Crystal record: MnFeP2O6 (Cm)

This crystal was built from MnFeAs2O6 (Cm; itself made from BiFeO3 by substitution) by replacing As by P.

Quantum ESPRESSO relaxed the cell in PBE, with GBRV 1.5 ultrasoft PBE pseudopotentials, cutoffs of 40 Ry for the orbitals and 320 Ry for the density, and Gaussian smearing of 0.1 eV.

Computing times, on virtual CPUs of a shared server
Method | k-points | One run
PBE (Quantum ESPRESSO) | 8×8×4 | 4.3 min on 16 CPUs
One run is the wall time to compute the 10-atom cell from scratch, at fixed geometry with those k-points, plus any analysis of its bands, orbitals and charges, which differs between methods.

An atom moved by 1.2 Å as the cell relaxed, so its bonds may not be those that it was built with. The cell's proportions changed by 28% as it relaxed. The density of states is a broadened average over interpolated bands, and can be 20% or more from the value at the Fermi level itself. The orbitals' densities at the program's own Fermi level add up to more than the PBE density of states. Two such values in three are over 10% too low, and some by half. PBE often misses the gap of magnetic compounds like this one. The formation energy's elemental references include antiferromagnetic fcc Mn and orthorhombic P. The spins were started parallel, and another order may lie lower.

data_MnFeP2O6
_symmetry_space_group_name_H-M 'Cm'
_symmetry_Int_Tables_number 8
_cell_length_a 6.469
_cell_length_b 5.666
_cell_length_c 9.008
_cell_angle_alpha 90
_cell_angle_beta 109.41
_cell_angle_gamma 90
loop_
_atom_site_label
_atom_site_fract_x
_atom_site_fract_y
_atom_site_fract_z
O1 0.2653 0.2779 0.5779
O2 0.733 0 0.8235
O3 0.0619 0.2806 0.0746
O4 0.8588 0 0.2651
Mn1 0.0411 0 0.4942
Fe1 0.9016 0 0.0447
P1 0.678 0 0.6443
P2 0.5875 0 0.1961

Property | PBE
Formation energy (eV/atom) | −1.436
Spin moment per atom (μB) | 0.93
Volume per atom (Å³) | 15.57
Density of states at E_F (states/eV per atom) | 0.13

It has no band gap in PBE, and the states at the Fermi level are mainly Fe d and O p. The machine-learned potential MACE-MPA-0 has no result, as it relaxes the crystal to another structure.